Relaxed structures: W2MoS4Se2

One point defect at a time was put into W2MoS4Se2: Se vacancy (site 1 of 2); Mo-on-W antisite (site 1 of 2). The perfect cell has 36 atoms. Its lattice was held, and the atoms relaxed.

W2MoS4Se2 (P3m1), relaxed in PBE+D3(BJ) (GPAW):
{"group": "P3m1", "cell": {"a": 3.196, "c": 18.4}, "sites": [["Mo", "1b", "1/3", "2/3", 0.3327], ["S", "1a", 0, 0, 0.2485], ["S", "1a", 0, 0, 0.4169], ["S", "1b", "1/3", "2/3", 0.0936], ["S", "1c", "2/3", "1/3", 0.5716], ["Se", "1b", "1/3", "2/3", 0.9157], ["Se", "1c", "2/3", "1/3", 0.7495], ["W", "1a", 0, 0, 0.6558], ["W", "1c", "2/3", "1/3", 0.0095]]}

A neutral Se vacancy (site 1 of 2) in W2MoS4Se2 (P3m1), 36-atom cell, relaxed in PBE+D3(BJ) (GPAW):
{"group": "P3m1", "cell": {"a": 6.393, "c": 18.4}, "sites": [["Mo", "1b", "1/3", "2/3", 0.3323], ["Mo", "3d", 0.3333, 0.1667, 0.3326], ["S", "1a", 0, 0, 0.5703], ["S", "1b", "1/3", "2/3", 0.092], ["S", "1c", "2/3", "1/3", 0.2483], ["S", "1c", "2/3", "1/3", 0.4168], ["S", "3d", 0.0069, 0.5034, 0.575], ["S", "3d", 0.1665, 0.3331, 0.2482], ["S", "3d", 0.1668, 0.3336, 0.4166], ["S", "3d", 0.3338, 0.1669, 0.0922], ["Se", "1b", "1/3", "2/3", 0.9143], ["Se", "3d", 0.3319, 0.166, 0.9141], ["Se", "3d", 0.5004, 0.0009, 0.751], ["W", "1a", 0, 0, 0.0084], ["W", "1c", "2/3", "1/3", 0.6577], ["W", "3d", 0.1594, 0.3188, 0.6576], ["W", "3d", 0.5002, 0.0004, 0.0079]]}

A neutral Mo-on-W antisite (site 1 of 2) in W2MoS4Se2 (P3m1), 36-atom cell, relaxed in PBE+D3(BJ) (GPAW):
{"group": "P3m1", "cell": {"a": 6.393, "c": 18.4}, "sites": [["Mo", "1a", 0, 0, 0.0092], ["Mo", "1b", "1/3", "2/3", 0.3326], ["Mo", "3d", 0.3333, 0.1667, 0.3326], ["S", "1a", 0, 0, 0.5717], ["S", "1b", "1/3", "2/3", 0.0935], ["S", "1c", "2/3", "1/3", 0.2483], ["S", "1c", "2/3", "1/3", 0.4168], ["S", "3d", 0.1667, 0.3333, 0.4168], ["S", "3d", 0.1667, 0.3333, 0.2484], ["S", "3d", 0.3333, 0.1666, 0.0934], ["S", "3d", 0.5, 0, 0.5717], ["Se", "1a", 0, 0, 0.7496], ["Se", "1b", "1/3", "2/3", 0.9161], ["Se", "3d", 0.3329, 0.1664, 0.9158], ["Se", "3d", 0.5, 0, 0.7496], ["W", "1c", "2/3", "1/3", 0.6559], ["W", "3d", 0.1667, 0.3333, 0.6559], ["W", "3d", 0.5006, 0.0011, 0.0096]]}
